Crystal record: Hg2ZnSe2Te (P-3m1)

Hg2ZnSe2Te was modelled from Cd2ZnSe2Te (P-3m1; itself made from CdSe by substitution) by replacing Cd by Hg.

How was it computed?
r2SCAN: meta-GGA DFT (VASP), gave the structure
PBEsol: plane-wave DFT (GPAW), relaxed for itself
PET-OMat-S: machine-learned potential, relaxed for itself

Computing times, on virtual CPUs of a shared server
Method | k-points | One run
r2SCAN (VASP) | 11×11×4 | not given
r2SCAN (GPAW) | 11×11×4 | 3.3 min on 8 CPUs
PBEsol (GPAW) | 11×11×4 | 2.9 min on 2 CPUs
PET-OMat-S | n/a | under 1 s on 1 CPU
One run is the wall time to compute the 6-atom cell from scratch, at fixed geometry with those k-points, plus any analysis of its bands, orbitals and charges, which differs between methods.

A machine-learned potential finds that this structure, once disturbed, distorts and gains at least 151 meV per atom. The density of states is a broadened average over interpolated bands, and can be 20% or more from the value at the Fermi level itself.

What does the calculation predict?
Property | r2SCAN | PBEsol | PET-OMat-S
Formation energy (eV/atom) | −0.177 | −0.173 | −0.112
Volume per atom (Å³) | 23.61 | 22.75 | 24.27
Density of states at E_F (states/eV per atom) | 0.41 | 0.43 | n/a

It has no band gap in r2SCAN, and the states at the Fermi level are mainly Te p and Se p.

What is known of its stability?
At 0 K, PET-OMat-S finds it unstable, with imaginary vibration at the zone centre (down to 64i cm⁻¹).

Where are the atoms?
Trigonal, P-3m1 (No. 164), with a = 4.011 Å, c = 10.167 Å
Zn 1b (0, 0, 1/2)
Se 2d (1/3, 2/3, 0.3604)
Hg 2d (2/3, 1/3, 0.1891)
Te 1a (0, 0, 0)